Relaxed structures: Sc2Hf5ZrN8

Biaxial strain was applied to Sc2Hf5ZrN8 in the (110) plane. Positive strain is tensile. Indices refer to the conventional cell of the ordered crystal (I4/mmm). On the cubic axes of the simpler crystal in which Hf and Zr aren't told apart, (110) is of the type {100}. The atoms and the rest of the lattice relaxed, so that the only stress is the imposed one.

Sc2Hf5ZrN8 (I4/mmm), -1% biaxial strain in the (110) plane, relaxed in r2SCAN (VASP):
{"group": "Fmmm", "cell": {"a": 8.941, "b": 8.942, "c": 9.071}, "sites": [["Hf", "4b", 0, 0, 0.5], ["Hf", "8d", 0.25, 0, 0.25], ["Hf", "8e", 0.25, 0.25, 0], ["N", "8f", 0.25, 0.25, 0.25], ["N", "8g", 0.2459, 0, 0.5], ["N", "8h", 0, 0.2465, 0.5], ["N", "8i", 0, 0, 0.2538], ["Sc", "8c", 0, 0.25, 0.25], ["Zr", "4a", 0, 0, 0]]}

Sc2Hf5ZrN8 (I4/mmm), -1% biaxial strain in the (110) plane, relaxed in PBEsol (VASP):
{"group": "Fmmm", "cell": {"a": 8.89, "b": 8.891, "c": 9.016}, "sites": [["Hf", "4a", 0, 0, 0], ["Hf", "8d", 0.25, 0, 0.25], ["Hf", "8e", 0.25, 0.25, 0], ["N", "8f", 0.25, 0.25, 0.25], ["N", "8g", 0.2467, 0, 0], ["N", "8h", 0, 0.2472, 0], ["N", "8i", 0, 0, 0.2469], ["Sc", "8c", 0, 0.25, 0.25], ["Zr", "4b", 0, 0, 0.5]]}

Sc2Hf5ZrN8 (I4/mmm), -2% biaxial strain in the (110) plane, relaxed in r2SCAN (VASP):
{"group": "Fmmm", "cell": {"a": 8.851, "b": 8.852, "c": 9.107}, "sites": [["Hf", "4b", 0, 0, 0.5], ["Hf", "8d", 0.25, 0, 0.25], ["Hf", "8e", 0.25, 0.25, 0], ["N", "8f", 0.25, 0.25, 0.25], ["N", "8g", 0.2461, 0, 0.5], ["N", "8h", 0, 0.2467, 0.5], ["N", "8i", 0, 0, 0.2539], ["Sc", "8c", 0, 0.25, 0.25], ["Zr", "4a", 0, 0, 0]]}

Sc2Hf5ZrN8 (I4/mmm), -2% biaxial strain in the (110) plane, relaxed in PBEsol (VASP):
{"group": "Fmmm", "cell": {"a": 8.8, "b": 8.801, "c": 9.05}, "sites": [["Hf", "4a", 0, 0, 0], ["Hf", "8d", 0.25, 0, 0.25], ["Hf", "8e", 0.25, 0.25, 0], ["N", "8f", 0.25, 0.25, 0.25], ["N", "8g", 0.247, 0, 0], ["N", "8h", 0, 0.2474, 0], ["N", "8i", 0, 0, 0.2468], ["Sc", "8c", 0, 0.25, 0.25], ["Zr", "4b", 0, 0, 0.5]]}

Sc2Hf5ZrN8 (I4/mmm), -3% biaxial strain in the (110) plane, relaxed in r2SCAN (VASP):
{"group": "Fmmm", "cell": {"a": 8.76, "b": 8.762, "c": 9.146}, "sites": [["Hf", "4a", 0, 0, 0], ["Hf", "8d", 0.25, 0, 0.25], ["Hf", "8e", 0.25, 0.25, 0], ["N", "8f", 0.25, 0.25, 0.25], ["N", "8g", 0.2464, 0, 0], ["N", "8h", 0, 0.2469, 0], ["N", "8i", 0, 0, 0.2461], ["Sc", "8c", 0, 0.25, 0.25], ["Zr", "4b", 0, 0, 0.5]]}

Sc2Hf5ZrN8 (I4/mmm), -3% biaxial strain in the (110) plane, relaxed in PBEsol (VASP):
{"group": "Fmmm", "cell": {"a": 8.71, "b": 8.711, "c": 9.086}, "sites": [["Hf", "4b", 0, 0, 0.5], ["Hf", "8d", 0.25, 0, 0.25], ["Hf", "8e", 0.25, 0.25, 0], ["N", "8f", 0.25, 0.25, 0.25], ["N", "8g", 0.2472, 0, 0.5], ["N", "8h", 0, 0.2475, 0.5], ["N", "8i", 0, 0, 0.2532], ["Sc", "8c", 0, 0.25, 0.25], ["Zr", "4a", 0, 0, 0]]}

Sc2Hf5ZrN8 (I4/mmm), -3% biaxial strain in the (110) plane, other dimensions held, relaxed in r2SCAN (VASP):
{"group": "Fmmm", "cell": {"a": 8.76, "b": 8.762, "c": 9.033}, "sites": [["Hf", "4a", 0, 0, 0], ["Hf", "8d", 0.25, 0, 0.25], ["Hf", "8e", 0.25, 0.25, 0], ["N", "8f", 0.25, 0.25, 0.25], ["N", "8g", 0.2464, 0, 0], ["N", "8h", 0, 0.2469, 0], ["N", "8i", 0, 0, 0.2463], ["Sc", "8c", 0, 0.25, 0.25], ["Zr", "4b", 0, 0, 0.5]]}

Sc2Hf5ZrN8 (I4/mmm), -3% biaxial strain in the (110) plane, other dimensions held, relaxed in PBEsol (VASP):
{"group": "Fmmm", "cell": {"a": 8.71, "b": 8.711, "c": 8.981}, "sites": [["Hf", "4b", 0, 0, 0.5], ["Hf", "8d", 0.25, 0, 0.25], ["Hf", "8e", 0.25, 0.25, 0], ["N", "8f", 0.25, 0.25, 0.25], ["N", "8g", 0.2472, 0, 0.5], ["N", "8h", 0, 0.2475, 0.5], ["N", "8i", 0, 0, 0.253], ["Sc", "8c", 0, 0.25, 0.25], ["Zr", "4a", 0, 0, 0]]}
